Monoclinic Ge5Se3S3 from first principles

This crystal was built from Ge5Se6 (C2/m) by replacing 50% of the Se by S in an ordered pattern.

How was it computed?
We optimised the atoms and lattice with plane-wave PBEsol in GPAW, keeping the symmetry. We then ran the hybrid HSE06 (VASP) and r2SCAN (VASP) on the result. For comparison we relaxed it with the machine-learned potential PET-OMat-S.

Computing times, on virtual CPUs of a shared Intel Xeon server
Method | k-points | One run
PBEsol (GPAW) | 6×6×5 | 3.1 min on 2 CPUs
r2SCAN (VASP) | 6×6×5 | not given
mBEEF (VASP) | 6×6×5 | not given
HSE06 (VASP) | 6×6×6 | not given
PET-OMat-S | n/a | under 1 s on 1 CPU
One run is the wall time to compute the 11-atom cell from scratch, at fixed geometry with those k-points, plus any analysis of its bands, orbitals and charges, which differs between methods. HSE06 (VASP) takes its exact exchange from every second k-point along each axis.

The formation energy's elemental references include the S8 molecule. HSE06 tends to make a metal's bands too wide and its moments too large, so a GGA is often nearer to measurement. The density of states is a broadened average over interpolated bands, and can be 20% or more from the value at the Fermi level itself.

Where are the atoms?
Monoclinic, Cm (No. 8), with a = 6.480 Å, b = 11.249 Å, c = 6.557 Å, β = 109.1°
Ge 2a (0.986, 0, 0.991), 4b (0.004, 0.3253, 0.992), 4b (0.485, 0.3416, 0.492)
S 2a (0.763, 0, 0.254), 4b (0.260, 0.3286, 0.763)
Se 2a (0.251, 0, 0.747), 4b (0.252, 0.1643, 0.256)

What does the calculation predict?
Property | PBEsol | HSE06 | PET-OMat-S | r2SCAN
Formation energy (eV/atom) | −0.258 | n/a | −0.200 | n/a
Volume per atom (Å³) | 20.53 | n/a | 22.60 | n/a
Density of states within 0.4 eV of E_F (states/eV per atom) | 0.39 | 0.31 | n/a | 0.35

It has no band gap in PBEsol, and the states at the Fermi level are mainly Se p, Ge s and S p. It has none in HSE06 either.

What is known of its stability?
At 0 K, PET-OMat-S finds almost no stiffness against one strain. Its PBEsol energy of mixing from Ge5Se6 and Ge5S6 in the C2/m structure is +8 meV/atom.